Relaxed structures: RuIr

In RuIr, one Ir atom in 16 was replaced by Co, Ag or In. All runs used one cell of 32 atoms, in which the atoms and the lattice relaxed.

RuIr (R-3m), relaxed in PBE (VASP):
{"group": "R-3m", "cell": {"a": 2.709, "c": 13.351}, "sites": [["Ir", "3a", 0, 0, 0], ["Ru", "3b", 0, 0, 0.5]]}

Co substituting for Ir in RuIr (R-3m), 1 in 16, relaxed in PBE (VASP):
{"group": "R-3m", "cell": {"a": 10.806, "c": 13.32}, "sites": [["Co", "3a", 0, 0, 0], ["Ir", "9e", 0, 0.5, 0], ["Ir", "18f", 0, 0.2478, 0], ["Ir", "18h", 0.0835, 0.1671, 0.6665], ["Ru", "3b", 0, 0, 0.5], ["Ru", "9d", 0, 0.5, 0.5], ["Ru", "18g", 0, 0.2498, 0.5], ["Ru", "18h", 0.0824, 0.1648, 0.1654]]}

Ag substituting for Ir in RuIr (R-3m), 1 in 16, relaxed in PBE (VASP):
{"group": "R-3m", "cell": {"a": 10.86, "c": 13.37}, "sites": [["Ag", "3a", 0, 0, 0], ["Ir", "9e", 0, 0.5, 0], ["Ir", "18f", 0, 0.2537, 0], ["Ir", "18h", 0.0833, 0.1666, 0.6666], ["Ru", "3b", 0, 0, 0.5], ["Ru", "9d", 0, 0.5, 0.5], ["Ru", "18g", 0, 0.2504, 0.5], ["Ru", "18h", 0.085, 0.1699, 0.1693]]}

In substituting for Ir in RuIr (R-3m), 1 in 16, relaxed in PBE (VASP):
{"group": "R-3m", "cell": {"a": 10.886, "c": 13.393}, "sites": [["In", "3a", 0, 0, 0], ["Ir", "9e", 0, 0.5, 0], ["Ir", "18f", 0, 0.2555, 0], ["Ir", "18h", 0.0831, 0.1662, 0.6667], ["Ru", "3b", 0, 0, 0.5], ["Ru", "9d", 0, 0.5, 0.5], ["Ru", "18g", 0, 0.2504, 0.5], ["Ru", "18h", 0.0858, 0.1716, 0.1707]]}

In substituting for Ir in RuIr (R-3m), 1 in 16, relaxed in r2SCAN (VASP):
{"group": "R-3m", "cell": {"a": 10.823, "c": 13.323}, "sites": [["In", "3a", 0, 0, 0], ["Ir", "9e", 0, 0.5, 0], ["Ir", "18f", 0, 0.2553, 0], ["Ir", "18h", 0.0831, 0.1662, 0.6668], ["Ru", "3b", 0, 0, 0.5], ["Ru", "9d", 0, 0.5, 0.5], ["Ru", "18g", 0, 0.2505, 0.5], ["Ru", "18h", 0.0859, 0.1719, 0.1708]]}
